Relaxed structures: BeSiN2

In BeSiN2, one Si atom in 16 was replaced by Ru, W or Pb. All runs used one cell of 64 atoms, in which the atoms and the lattice relaxed.

Ru substituting for Si in BeSiN2 (Pna21), 1 in 16, relaxed in HSE06:
64
Lattice="-4.9915 5.7527 -4.6615 -4.9933 5.757 4.6687 4.9889 5.7548 4.6667" pbc="T T T"
N -4.561 6.476 -2.905
Si -5.448 7.864 -2.358
Be -2.913 3.595 -2.329
Si -2.922 6.476 -2.329
N -2.926 3.615 -0.562
N -2.894 6.462 -0.582
N -5.484 7.768 -0.613
N -7.904 9.375 -0.553
N -2.714 9.351 -0.619
Ru -4.548 9.361 -0.148
Si -2.083 5.035 -0.002
Be -4.596 6.437 0.018
Be -2.028 7.892 0.013
Si -7.108 10.822 0.015
Si -2.014 10.809 0.013
N -2.126 5.058 1.741
N 0.392 9.333 1.746
N 0.385 3.569 1.811
N -4.577 6.5 1.776
N 0.427 6.5 1.765
N -2.068 7.894 1.776
N -4.595 9.35 1.841
N -7.104 10.808 1.759
N -2.096 10.809 1.756
N -4.575 12.242 1.774
N -7.054 13.636 1.765
N -2.099 13.643 1.76
Be -2.915 3.602 2.335
Be 2.153 3.59 2.318
Be -0.457 5.082 2.318
Si -2.933 6.486 2.33
Si 2.069 6.47 2.333
Si -5.421 7.923 2.347
Si -0.424 7.914 2.333
Be -2.929 9.352 2.345
Be -5.406 10.778 2.349
Be -0.411 10.778 2.34
Si -2.935 12.222 2.332
Si -5.413 13.661 2.335
N -0.515 5.177 4.041
N 2.099 6.441 4.083
N -2.921 6.486 4.079
N -5.401 7.934 4.11
N -0.397 7.942 4.08
N -2.928 9.369 4.134
N -5.424 10.773 4.137
N -0.429 10.755 4.105
N -2.912 12.198 4.081
N -5.36 13.675 4.083
N -5.377 16.546 4.11
Be -4.57 6.489 4.665
Be 0.4 6.509 4.676
Be -2.085 7.916 4.667
Be 2.895 7.914 4.665
Si -4.574 9.354 4.693
Si 0.422 9.351 4.669
Si -2.073 10.789 4.664
Be -4.576 12.225 4.674
Be -2.114 13.643 4.687
Si -4.56 15.107 4.667
N 0.39 9.335 6.418
N -2.094 10.817 6.408
N -2.082 13.65 6.452
Be -0.409 10.799 7.001

Ru substituting for Si in BeSiN2 (Pna21), 1 in 16, relaxed in PBEsol:
64
Lattice="-5.0016 5.7631 -4.6715 -5.0028 5.7675 4.6782 4.9982 5.7645 4.6769" pbc="T T T"
N -4.574 6.484 -2.915
Si -5.46 7.877 -2.359
Be -2.919 3.6 -2.331
Si -2.93 6.489 -2.332
N -2.928 3.616 -0.567
N -2.905 6.478 -0.577
N -5.503 7.767 -0.605
N -7.915 9.387 -0.557
N -2.711 9.361 -0.623
Ru -4.562 9.378 -0.192
Si -2.085 5.043 -0.003
Be -4.6 6.445 0.027
Be -2.036 7.904 0.021
Si -7.122 10.841 0.021
Si -2.019 10.827 0.021
N -2.127 5.062 1.748
N 0.389 3.579 1.822
N -4.589 6.505 1.778
N 0.425 6.506 1.765
N -2.076 7.912 1.778
N -4.598 9.372 1.82
N 0.396 9.354 1.756
N -7.115 10.823 1.771
N -2.095 10.825 1.769
N -4.588 12.26 1.775
N -7.072 13.665 1.764
N -2.107 13.674 1.76
Be -2.919 3.608 2.342
Be 2.157 3.596 2.326
Be -0.459 5.093 2.322
Si -2.94 6.497 2.336
Si 2.072 6.48 2.34
Si -5.429 7.943 2.339
Si -0.426 7.927 2.339
Be -2.937 9.369 2.34
Be -5.415 10.796 2.344
Be -0.411 10.798 2.347
Si -2.942 12.245 2.339
Si -5.426 13.686 2.341
N -0.518 5.198 4.043
N -2.929 6.501 4.093
N 2.1 6.455 4.098
N -5.413 7.947 4.116
N -0.401 7.951 4.095
N -2.93 9.382 4.135
N -5.43 10.796 4.138
N -0.425 10.778 4.11
N -2.921 12.226 4.095
N -5.376 13.695 4.097
N -5.386 16.58 4.115
Be -4.581 6.503 4.674
Be 0.406 6.52 4.693
Be -2.088 7.93 4.677
Be 2.902 7.928 4.674
Si -4.581 9.371 4.702
Si 0.424 9.367 4.681
Si -2.076 10.809 4.673
Be -4.585 12.247 4.684
Be -2.124 13.67 4.707
Si -4.57 15.135 4.678
N 0.394 9.357 6.438
N -2.094 10.832 6.425
N -2.091 13.678 6.464
Be -0.411 10.818 7.019

Ru substituting for Si in BeSiN2 (Pna21), 1 in 16, relaxed in r2SCAN:
64
Lattice="-4.9998 5.7654 -4.6755 -5.0017 5.7698 4.6828 4.9971 5.7674 4.6808" pbc="T T T"
N -4.567 6.493 -2.913
Si -5.455 7.882 -2.364
Be -2.917 3.603 -2.336
Si -2.926 6.49 -2.335
N -2.932 3.625 -0.563
N -2.898 6.475 -0.586
N -5.498 7.777 -0.617
N -7.918 9.397 -0.554
N -2.711 9.37 -0.623
Ru -4.558 9.382 -0.149
Si -2.088 5.046 -0.001
Be -4.604 6.451 0.02
Be -2.032 7.909 0.014
Si -7.122 10.846 0.016
Si -2.019 10.832 0.015
N -2.131 5.071 1.744
N 0.391 9.352 1.749
N 0.384 3.575 1.813
N -4.583 6.516 1.782
N 0.43 6.516 1.771
N -2.07 7.91 1.783
N -7.117 10.833 1.762
N -2.101 10.834 1.759
N -4.581 12.271 1.78
N -7.064 13.665 1.772
N -2.101 13.672 1.766
N -4.602 9.371 1.854
Be -2.919 3.61 2.342
Be 2.156 3.597 2.326
Be -0.458 5.093 2.325
Si -2.937 6.501 2.338
Si 2.074 6.483 2.34
Si -0.424 7.931 2.34
Be -0.411 10.802 2.347
Si -2.939 12.249 2.34
Si -5.42 13.691 2.342
Si -5.429 7.941 2.355
Be -2.934 9.373 2.351
Be -5.415 10.803 2.356
N -0.522 5.197 4.051
N -2.926 6.499 4.09
N 2.104 6.453 4.093
N -5.409 7.952 4.12
N -0.396 7.962 4.09
N -2.934 9.391 4.148
N -0.432 10.776 4.118
N -2.916 12.222 4.09
N -5.367 13.706 4.093
N -5.387 16.581 4.123
N -5.436 10.795 4.152
Be -4.579 6.504 4.68
Be 0.401 6.524 4.691
Be -2.089 7.933 4.681
Be 2.9 7.931 4.679
Si -4.584 9.375 4.708
Si 0.421 9.372 4.683
Si -2.079 10.813 4.679
Be -4.583 12.253 4.688
Be -2.118 13.673 4.703
Si -4.569 15.141 4.682
N 0.389 9.355 6.435
N -2.098 10.843 6.425
N -2.083 13.678 6.473
Be -0.41 10.823 7.022

W substituting for Si in BeSiN2 (Pna21), 1 in 16, spin-polarized, relaxed in HSE06:
64
Lattice="-5.0053 5.7625 -4.6585 -5.0062 5.7686 4.6668 5.0031 5.7667 4.6659" pbc="T T T"
N -4.569 6.482 -2.906
Si -5.477 7.852 -2.362
Be -2.922 3.602 -2.329
Si -2.93 6.49 -2.327
N -2.937 3.625 -0.561
N -2.902 6.478 -0.579
N -5.528 7.739 -0.626
N -7.92 9.398 -0.552
N -2.669 9.373 -0.617
W -4.564 9.37 -0.203
Si -2.092 5.045 -0.001
Be -4.62 6.432 0.016
Be -2.008 7.91 0.013
Si -1.996 10.83 0.012
Si -7.138 10.861 0.012
N -2.138 5.073 1.742
N 0.395 9.349 1.747
N 0.379 3.568 1.835
N -4.59 6.518 1.776
N 0.431 6.514 1.768
N -2.069 7.91 1.778
N -4.608 9.363 1.834
N -7.124 10.833 1.76
N -2.097 10.83 1.759
N -4.589 12.262 1.774
N -7.066 13.66 1.768
N -2.113 13.665 1.757
Be -2.924 3.61 2.335
Be 2.194 3.597 2.32
Be -0.474 5.113 2.314
Si -2.944 6.506 2.329
Si 2.077 6.482 2.333
Si -0.422 7.93 2.334
Be -2.936 9.37 2.35
Be -0.408 10.794 2.343
Si -2.947 12.24 2.332
Si -5.422 13.684 2.338
Si -5.436 7.943 2.355
Be -5.423 10.796 2.354
N -0.542 5.224 4.038
N 2.108 6.447 4.083
N -2.942 6.513 4.079
N -5.42 7.953 4.12
N -0.395 7.965 4.081
N -2.94 9.387 4.142
N -5.443 10.791 4.145
N -0.432 10.767 4.106
N -2.931 12.211 4.081
N -5.357 13.697 4.084
N -5.371 16.587 4.112
Be -4.579 6.506 4.663
Be 0.393 6.535 4.674
Be -2.091 7.935 4.666
Be 2.899 7.93 4.665
Si -4.589 9.373 4.704
Si 0.424 9.37 4.67
Si -2.08 10.809 4.662
Be -4.585 12.246 4.674
Be -2.131 13.655 4.683
Si -4.565 15.138 4.665
N 0.393 9.353 6.419
N -2.094 10.842 6.406
N -2.085 13.676 6.454
Be -0.403 10.824 7.002

W substituting for Si in BeSiN2 (Pna21), 1 in 16, spin-polarized, relaxed in PBEsol:
64
Lattice="-5.014 5.7718 -4.6696 -5.0137 5.7776 4.6763 5.012 5.7759 4.6766" pbc="T T T"
N -4.58 6.488 -2.916
Si -5.486 7.866 -2.364
Be -2.927 3.607 -2.332
Si -2.937 6.502 -2.33
N -2.938 3.625 -0.566
N -2.911 6.493 -0.575
N -5.543 7.745 -0.618
N -7.93 9.407 -0.557
N -2.674 9.383 -0.616
W -4.576 9.384 -0.231
Si -2.094 5.052 -0.002
Be -4.622 6.441 0.022
Be -2.016 7.92 0.019
Si -2.001 10.847 0.018
Si -7.149 10.876 0.017
N -2.136 5.076 1.749
N 0.384 3.58 1.841
N -4.601 6.521 1.776
N 0.429 6.519 1.767
N -2.075 7.927 1.779
N -4.61 9.382 1.809
N 0.4 9.369 1.756
N -7.132 10.846 1.769
N -2.096 10.844 1.77
N -4.599 12.278 1.774
N -7.082 13.688 1.767
N -2.119 13.694 1.758
Be -2.927 3.615 2.342
Be 2.19 3.602 2.326
Be -0.471 5.119 2.317
Si -2.949 6.515 2.336
Si 2.08 6.491 2.34
Si -0.423 7.942 2.341
Si -5.443 7.959 2.349
Be -2.939 9.385 2.347
Be -5.43 10.814 2.35
Be -0.408 10.813 2.35
Si -2.952 12.261 2.339
Si -5.433 13.707 2.343
N -0.538 5.235 4.045
N -2.948 6.526 4.092
N 2.109 6.462 4.098
N -5.43 7.964 4.124
N -0.398 7.972 4.095
N -2.94 9.398 4.141
N -5.446 10.812 4.144
N -0.427 10.788 4.111
N -2.938 12.236 4.094
N -5.37 13.714 4.097
N -5.379 16.618 4.116
Be -4.587 6.518 4.672
Be 0.401 6.544 4.689
Be -2.092 7.947 4.676
Be 2.906 7.944 4.675
Si -4.593 9.389 4.71
Si 0.427 9.384 4.681
Si -2.081 10.827 4.671
Be -4.593 12.265 4.684
Be -2.139 13.681 4.7
Si -4.573 15.163 4.676
N 0.398 9.373 6.439
N -2.094 10.853 6.423
N -2.092 13.702 6.464
Be -0.404 10.841 7.019

W substituting for Si in BeSiN2 (Pna21), 1 in 16, spin-polarized, relaxed in r2SCAN:
64
Lattice="-5.0118 5.7741 -4.6745 -5.0131 5.7797 4.6826 5.0102 5.7783 4.6812" pbc="T T T"
N -4.573 6.498 -2.914
Si -5.48 7.873 -2.369
Be -2.925 3.61 -2.337
Si -2.932 6.503 -2.335
N -2.942 3.634 -0.562
N -2.904 6.489 -0.585
N -5.534 7.756 -0.632
N -7.932 9.417 -0.553
N -2.676 9.392 -0.621
W -4.571 9.388 -0.175
Si -2.097 5.056 0
Be -4.627 6.446 0.013
Be -2.012 7.927 0.009
Si -7.147 10.882 0.011
Si -2.002 10.851 0.01
N -2.141 5.085 1.746
N 0.395 9.367 1.749
N 0.379 3.575 1.831
N -4.595 6.533 1.782
N 0.434 6.529 1.774
N -2.07 7.925 1.784
N -7.134 10.855 1.761
N -2.102 10.852 1.759
N -4.592 12.288 1.78
N -7.074 13.686 1.774
N -2.113 13.691 1.764
N -4.616 9.381 1.855
Be -2.927 3.617 2.342
Be 2.191 3.604 2.327
Be -0.471 5.118 2.322
Si -2.947 6.518 2.338
Si 2.081 6.495 2.341
Si -0.421 7.946 2.342
Be -0.409 10.816 2.349
Si -2.948 12.265 2.339
Si -5.427 13.712 2.345
Si -5.444 7.955 2.368
Be -2.936 9.389 2.361
Be -5.432 10.821 2.365
N -0.542 5.232 4.051
N -2.944 6.523 4.089
N 2.113 6.46 4.093
N -5.427 7.968 4.132
N -0.394 7.982 4.091
N -0.435 10.787 4.12
N -2.933 12.233 4.091
N -5.363 13.726 4.094
N -5.381 16.618 4.126
N -2.945 9.407 4.156
N -5.453 10.812 4.16
Be -4.585 6.518 4.68
Be 0.394 6.547 4.686
Be 2.904 7.945 4.682
Be -2.094 7.95 4.682
Si -4.597 9.391 4.718
Si 0.423 9.388 4.685
Si -2.084 10.83 4.679
Be -4.591 12.271 4.689
Be -2.132 13.681 4.696
Si -4.572 15.168 4.681
N 0.392 9.37 6.437
N -2.099 10.864 6.424
N -2.085 13.701 6.475
Be -0.404 10.845 7.025
